Relaxed structures: W3Mo5N8

A uniaxial stress strained W3Mo5N8 along [0001]. Positive strain is tensile. The atoms and the rest of the lattice relaxed, so that the only stress is the imposed one.

W3Mo5N8 (P-6m2), relaxed in PBEsol (VASP):
{"group": "P-6m2", "cell": {"a": 2.834, "c": 22.779}, "sites": [["Mo", "1b", 0, 0, 0.5], ["Mo", "2g", 0, 0, 0.252], ["Mo", "2g", 0, 0, 0.376], ["N", "2h", "1/3", "2/3", 0.0604], ["N", "2h", "1/3", "2/3", 0.44], ["N", "2i", "2/3", "1/3", 0.1904], ["N", "2i", "2/3", "1/3", 0.3118], ["W", "1a", 0, 0, 0], ["W", "2g", 0, 0, 0.1269]]}

W3Mo5N8 (P-6m2), -0.75% uniaxial strain along [0001], relaxed in r2SCAN (VASP):
{"group": "P-6m2", "cell": {"a": 2.852, "c": 22.819}, "sites": [["Mo", "1b", 0, 0, 0.5], ["Mo", "2g", 0, 0, 0.2519], ["Mo", "2g", 0, 0, 0.3759], ["N", "2h", "1/3", "2/3", 0.0598], ["N", "2h", "1/3", "2/3", 0.4403], ["N", "2i", "2/3", "1/3", 0.1905], ["N", "2i", "2/3", "1/3", 0.3114], ["W", "1a", 0, 0, 0], ["W", "2g", 0, 0, 0.127]]}

W3Mo5N8 (P-6m2), -0.75% uniaxial strain along [0001], relaxed in PBEsol (VASP):
{"group": "P-6m2", "cell": {"a": 2.839, "c": 22.608}, "sites": [["Mo", "1b", 0, 0, 0.5], ["Mo", "2g", 0, 0, 0.252], ["Mo", "2g", 0, 0, 0.3759], ["N", "2h", "1/3", "2/3", 0.0605], ["N", "2h", "1/3", "2/3", 0.4399], ["N", "2i", "2/3", "1/3", 0.1904], ["N", "2i", "2/3", "1/3", 0.3118], ["W", "1a", 0, 0, 0], ["W", "2g", 0, 0, 0.1269]]}

W3Mo5N8 (P-6m2), +0.75% uniaxial strain along [0001], relaxed in r2SCAN (VASP):
{"group": "P-6m2", "cell": {"a": 2.842, "c": 23.163}, "sites": [["Mo", "1b", 0, 0, 0.5], ["Mo", "2g", 0, 0, 0.2519], ["Mo", "2g", 0, 0, 0.3759], ["N", "2h", "1/3", "2/3", 0.0594], ["N", "2h", "1/3", "2/3", 0.4405], ["N", "2i", "2/3", "1/3", 0.1906], ["N", "2i", "2/3", "1/3", 0.3112], ["W", "1a", 0, 0, 0], ["W", "2g", 0, 0, 0.1271]]}

W3Mo5N8 (P-6m2), +0.75% uniaxial strain along [0001], relaxed in PBEsol (VASP):
{"group": "P-6m2", "cell": {"a": 2.829, "c": 22.949}, "sites": [["Mo", "1b", 0, 0, 0.5], ["Mo", "2g", 0, 0, 0.252], ["Mo", "2g", 0, 0, 0.376], ["N", "2h", "1/3", "2/3", 0.0602], ["N", "2h", "1/3", "2/3", 0.4401], ["N", "2i", "2/3", "1/3", 0.1904], ["N", "2i", "2/3", "1/3", 0.3117], ["W", "1a", 0, 0, 0], ["W", "2g", 0, 0, 0.127]]}

W3Mo5N8 (P-6m2), +1.5% uniaxial strain along [0001], relaxed in r2SCAN (VASP):
{"group": "P-6m2", "cell": {"a": 2.837, "c": 23.336}, "sites": [["Mo", "1b", 0, 0, 0.5], ["Mo", "2g", 0, 0, 0.2519], ["Mo", "2g", 0, 0, 0.376], ["N", "2h", "1/3", "2/3", 0.0591], ["N", "2h", "1/3", "2/3", 0.4406], ["N", "2i", "2/3", "1/3", 0.1906], ["N", "2i", "2/3", "1/3", 0.3111], ["W", "1a", 0, 0, 0], ["W", "2g", 0, 0, 0.1272]]}

W3Mo5N8 (P-6m2), +1.5% uniaxial strain along [0001], relaxed in PBEsol (VASP):
{"group": "P-6m2", "cell": {"a": 2.823, "c": 23.12}, "sites": [["Mo", "1b", 0, 0, 0.5], ["Mo", "2g", 0, 0, 0.252], ["Mo", "2g", 0, 0, 0.376], ["N", "2h", "1/3", "2/3", 0.0601], ["N", "2h", "1/3", "2/3", 0.4401], ["N", "2i", "2/3", "1/3", 0.1904], ["N", "2i", "2/3", "1/3", 0.3117], ["W", "1a", 0, 0, 0], ["W", "2g", 0, 0, 0.1271]]}

W3Mo5N8 (P-6m2), +1.5% uniaxial strain along [0001], other dimensions held, relaxed in r2SCAN (VASP):
{"group": "P-6m2", "cell": {"a": 2.847, "c": 23.336}, "sites": [["Mo", "1b", 0, 0, 0.5], ["Mo", "2g", 0, 0, 0.252], ["Mo", "2g", 0, 0, 0.376], ["N", "2h", "1/3", "2/3", 0.059], ["N", "2h", "1/3", "2/3", 0.4407], ["N", "2i", "2/3", "1/3", 0.1906], ["N", "2i", "2/3", "1/3", 0.3111], ["W", "1a", 0, 0, 0], ["W", "2g", 0, 0, 0.1273]]}

W3Mo5N8 (P-6m2), +1.5% uniaxial strain along [0001], other dimensions held, relaxed in PBEsol (VASP):
{"group": "P-6m2", "cell": {"a": 2.834, "c": 23.12}, "sites": [["Mo", "1b", 0, 0, 0.5], ["Mo", "2g", 0, 0, 0.252], ["Mo", "2g", 0, 0, 0.376], ["N", "2h", "1/3", "2/3", 0.06], ["N", "2h", "1/3", "2/3", 0.4402], ["N", "2i", "2/3", "1/3", 0.1904], ["N", "2i", "2/3", "1/3", 0.3117], ["W", "1a", 0, 0, 0], ["W", "2g", 0, 0, 0.1271]]}
